Orthorhombic K2NaH2F from first principles

This crystal was derived from K3H2F (I4/mmm) by replacing 33.3% of the K by Na in an ordered pattern.

How was it computed?
We optimised the atoms and lattice with plane-wave r2SCAN in our DFT code, keeping the symmetry. We then ran the hybrid HSE06 (VASP) on the result. For comparison we relaxed it with PBEsol (our DFT code) and r2SCAN+D4 (our DFT code).

Computing times, on virtual CPUs of a shared AMD EPYC server
Method | k-points | One run
r2SCAN (our DFT code) | 5×5×5 | 44 s on 1 CPU
PBEsol (our DFT code) | 5×5×5 | 32 s on 1 CPU
r2SCAN+D4 (our DFT code) | 5×5×5 | 24 s on 1 CPU
MS0 (VASP) | 5×5×5 | not given
HSE06 (VASP) | 3×3×3 | not given
One run is the wall time to compute the 12-atom cell from scratch, at fixed geometry with those k-points, plus any analysis of its bands, orbitals and charges, which differs between methods. Semilocal runs correct the energies, forces and stresses of HSE06 (VASP) for a coarse k-mesh, and a single run's time leaves them out.

The HSE06 k-mesh is coarse, which can put its gap about 0.05 eV off.

Where are the atoms?
The crystal is orthorhombic (Cmcm). Its primitive cell in fractional coordinates:
a, b, c = 5.319, 5.304, 8.247 Å; α, β, γ = 71.24°, 90°, 90°
H 0 0.8213 0.3574
H 0.5 0.3357 0.3285
H 0.5 0.6787 0.6426
H 0 0.1643 0.6715
F 0 0.5168 0.9663
F 0.5 0.9832 0.0337
K 0 0.9961 0.0078
K 0.5 0.5039 0.9922
K 0.5 0.1626 0.6748
K 0 0.3374 0.3252
Na 0 0.6685 0.6631
Na 0.5 0.8315 0.3369

Na has 1 F at 2.37 and 5 H at 2.39 to 2.66 Å.

What does the calculation predict?
Property | r2SCAN | HSE06 | PBEsol | r2SCAN+D4
Band gap (eV) | 4.04 | 4.67 | 3.41 | 4.05
Formation energy (eV/atom) | −1.133 | n/a | −1.019 | −1.154
Volume per atom (Å³) | 18.36 | n/a | 18.14 | 18.16
Mean static permittivity | 33.7 | n/a | 33.6 | 21.6
Bulk modulus (GPa) | n/a | n/a | 23 | n/a
Harmonic-mean electron mass (m_e) | 0.943 | 0.901 | 0.929 | 0.945

In r2SCAN the gap is indirect; the valence edge is mainly H s.

What is known of its stability?
At 0 K, r2SCAN finds no imaginary vibration at the zone centre. Its r2SCAN energy of mixing from K3H2F and Na3H2F in the I4/mmm structure is +30 meV/atom.